Relaxed structures: SrP3

In SrP3, a fraction x of the P atoms was replaced by As. Every composition used one cell of 8 atoms with 6 of these sites, and the atoms and the lattice relaxed.

SrP3 (C2/m), relaxed in r2SCAN (VASP):
{"group": "C2/m", "cell": {"a": 9.192, "b": 7.337, "c": 5.75, "beta": 113.34}, "sites": [["P", "4i", 0.0131, 0.5, 0.8124], ["P", "8j", 0.1407, 0.2468, 0.8222], ["Sr", "4i", 0.1623, 0, 0.3554]]}

SrP3 (C2/m), relaxed in PBEsol (VASP):
{"group": "C2/m", "cell": {"a": 9.144, "b": 7.229, "c": 5.596, "beta": 113.4}, "sites": [["P", "4i", 0.0087, 0.5, 0.803], ["P", "8j", 0.1393, 0.2415, 0.8186], ["Sr", "4i", 0.163, 0, 0.3495]]}

SrP3 (C2/m), relaxed in LDA (GPAW):
{"group": "C2/m", "cell": {"a": 9.076, "b": 7.171, "c": 5.531, "beta": 113.37}, "sites": [["P", "4i", 0.0075, 0.5, 0.8007], ["P", "8j", 0.1391, 0.2402, 0.8172], ["Sr", "4i", 0.1628, 0, 0.3488]]}

SrP3 (C2/m), relaxed in LAK (VASP):
{"group": "C2/m", "cell": {"a": 9.191, "b": 7.422, "c": 5.87, "beta": 113.33}, "sites": [["P", "4i", 0.015, 0.5, 0.8179], ["P", "8j", 0.1421, 0.2503, 0.8239], ["Sr", "4i", 0.1623, 0, 0.3613]]}

SrAsP2 (Cm), relaxed in PBEsol (VASP):
{"group": "Cm", "cell": {"a": 9.301, "b": 7.372, "c": 5.672, "beta": 113.25}, "sites": [["As", "4b", 0.3626, 0.267, 0.1858], ["P", "2a", 0, 0.5, 0.1969], ["P", "2a", 0.0068, 0.5, 0.802], ["P", "4b", 0.132, 0.2452, 0.8071], ["Sr", "2a", 0.1687, 0, 0.3555], ["Sr", "2a", 0.3353, 0.5, 0.6599]]}

SrAsP2 (Cm), relaxed in LDA (GPAW):
{"group": "Cm", "cell": {"a": 9.221, "b": 7.305, "c": 5.604, "beta": 113.2}, "sites": [["As", "4b", 0.3628, 0.2679, 0.1871], ["P", "2a", 0.001, 0.5, 0.1993], ["P", "2a", 0.0056, 0.5, 0.7997], ["P", "4b", 0.1321, 0.2435, 0.8061], ["Sr", "2a", 0.1682, 0, 0.3543], ["Sr", "2a", 0.3356, 0.5, 0.6601]]}

Sr2As3P3 (Cm), relaxed in PBEsol (VASP):
{"group": "Cm", "cell": {"a": 9.379, "b": 7.426, "c": 5.696, "beta": 113.07}, "sites": [["As", "2a", 0.4993, 0, 0.2091], ["As", "4b", 0.1384, 0.2353, 0.8117], ["P", "2a", 0.4988, 0, 0.7889], ["P", "4b", 0.3614, 0.2667, 0.192], ["Sr", "2a", 0.1649, 0, 0.3374], ["Sr", "2a", 0.3373, 0.5, 0.6571]]}

Sr2As3P3 (Cm), relaxed in LDA (GPAW):
{"group": "Cm", "cell": {"a": 9.289, "b": 7.356, "c": 5.63, "beta": 113.02}, "sites": [["As", "2a", 0.0003, 0.5, 0.2111], ["As", "4b", 0.1384, 0.2343, 0.8105], ["P", "2a", 0.4977, 0, 0.787], ["P", "4b", 0.3615, 0.2681, 0.1929], ["Sr", "2a", 0.1647, 0, 0.3373], ["Sr", "2a", 0.3375, 0.5, 0.6577]]}

Sr2As3P3 (Cm), relaxed in LAK (VASP):
{"group": "Cm", "cell": {"a": 9.462, "b": 7.669, "c": 5.99, "beta": 113.02}, "sites": [["As", "2a", 0.4938, 0, 0.1964], ["As", "4b", 0.1414, 0.2446, 0.8179], ["P", "2a", 0.0058, 0.5, 0.8061], ["P", "4b", 0.3585, 0.2561, 0.1885], ["Sr", "2a", 0.1625, 0, 0.3441], ["Sr", "2a", 0.338, 0.5, 0.6406]]}

Sr2As5P (Cm), relaxed in PBEsol (VASP):
{"group": "Cm", "cell": {"a": 9.545, "b": 7.54, "c": 5.765, "beta": 113.12}, "sites": [["As", "2a", 0.006, 0.5, 0.2087], ["As", "4b", 0.1316, 0.2377, 0.8019], ["As", "4b", 0.3637, 0.2755, 0.1952], ["P", "2a", 0.4974, 0, 0.7894], ["Sr", "2a", 0.1707, 0, 0.3404], ["Sr", "2a", 0.3354, 0.5, 0.6674]]}

Sr2As5P (Cm), relaxed in LDA (GPAW):
{"group": "Cm", "cell": {"a": 9.445, "b": 7.462, "c": 5.695, "beta": 113.04}, "sites": [["As", "2a", 0.0068, 0.5, 0.2106], ["As", "4b", 0.1319, 0.2363, 0.8011], ["As", "4b", 0.3636, 0.2765, 0.196], ["P", "2a", 0.4964, 0, 0.7877], ["Sr", "2a", 0.1702, 0, 0.3402], ["Sr", "2a", 0.3357, 0.5, 0.6673]]}

SrAs3 (C2/m), relaxed in r2SCAN (VASP):
{"group": "C2/m", "cell": {"a": 9.66, "b": 7.721, "c": 5.937, "beta": 112.78}, "sites": [["As", "4i", 0.0029, 0.5, 0.211], ["As", "8j", 0.139, 0.2338, 0.8067], ["Sr", "4i", 0.1636, 0, 0.3358]]}

SrAs3 (C2/m), relaxed in PBEsol (VASP):
{"group": "C2/m", "cell": {"a": 9.593, "b": 7.585, "c": 5.801, "beta": 112.85}, "sites": [["As", "4i", 0.0073, 0.5, 0.2197], ["As", "8j", 0.1379, 0.2273, 0.803], ["Sr", "4i", 0.1647, 0, 0.3307]]}

SrAs3 (C2/m), relaxed in LDA (GPAW):
{"group": "C2/m", "cell": {"a": 9.487, "b": 7.503, "c": 5.733, "beta": 112.77}, "sites": [["As", "4i", 0.0082, 0.5, 0.221], ["As", "8j", 0.138, 0.2262, 0.8022], ["Sr", "4i", 0.1644, 0, 0.3309]]}
